Relaxed structures: BaCuF4

One point defect at a time was put into BaCuF4: F vacancy (site 1 of 4); F vacancy (site 3 of 4); Ba vacancy. The perfect cell has 24 atoms. Its lattice was held, and the atoms relaxed.

BaCuF4 (Cmc21), spin-polarized, relaxed in PBEsol:
{"group": "Cmc2_1", "cell": {"a": 4.24, "b": 14.258, "c": 5.679}, "sites": [["Ba", "4a", 0, 0.1429, 0.9955], ["Cu", "4a", 0, 0.4101, 0.0314], ["F", "4a", 0, 0.0801, 0.5348], ["F", "4a", 0, 0.3008, 0.2377], ["F", "4a", 0, 0.3294, 0.7546], ["F", "4a", 0, 0.477, 0.339]]}

A neutral F vacancy (site 1 of 4) in BaCuF4 (Cmc21), 24-atom cell, spin-polarized, relaxed in PBEsol:
23
Lattice="4.2402 0 5.6791 -4.2402 0 5.6791 2.1201 -7.1289 0" pbc="T T T"
Ba 0.027 -2.256 2.647
Cu 0.122 -5.858 2.984
F -2.039 -2.65 4.15
F 0.253 -4.374 4.225
F 4.016 -4.258 4.162
F 2.028 -2.269 4.266
F 0.084 -6.898 4.615
F 4.201 -6.708 4.841
Ba -2.105 -4.915 5.399
F 4.449 -1.304 5.695
Cu -2.063 -1.245 5.845
Cu 2.112 -1.27 5.874
Ba 2.088 -5.231 5.963
F -0.165 -0.841 6.139
F 1.984 -2.852 7.008
F -1.965 -2.793 7.011
F -0.2 -4.882 7.139
F 4.391 -4.663 7.113
F 2.372 -0.291 7.533
F -2.472 -0.302 7.855
F 2.117 -6.042 8.608
Ba -0.008 -1.832 8.652
Cu -0.147 -5.827 8.788

A neutral Ba vacancy in BaCuF4 (Cmc21), 24-atom cell, spin-polarized, relaxed in PBEsol (doubtful):
23
Lattice="4.2402 0 5.6791 -4.2402 0 5.6791 2.1201 -7.1289 0" pbc="T T T"
F 0.15 -1.07 0.353
Ba 0.02 -1.917 2.95
Cu -0.022 -5.889 2.989
F 1.978 -6.094 3.079
F 4.21 -4.505 4.197
F 0.037 -4.372 4.167
F -2.076 -2.473 4.442
F 2.023 -2.531 4.505
F 4.233 -6.974 4.646
F -0.086 -6.875 4.659
Ba -2.116 -4.951 5.624
Ba 2.129 -5.041 5.711
F -0.169 -1.046 5.672
Cu -2.128 -1.262 5.873
Cu 2.125 -1.321 5.877
F -2.213 -2.74 7.016
F 2.295 -2.743 7.04
F -0.022 -4.853 7.147
F 4.289 -4.713 7.19
F 2.135 -0.191 7.378
F -2.106 -0.242 7.527
F 2.236 -5.793 8.648
Cu 0.04 -5.912 8.687
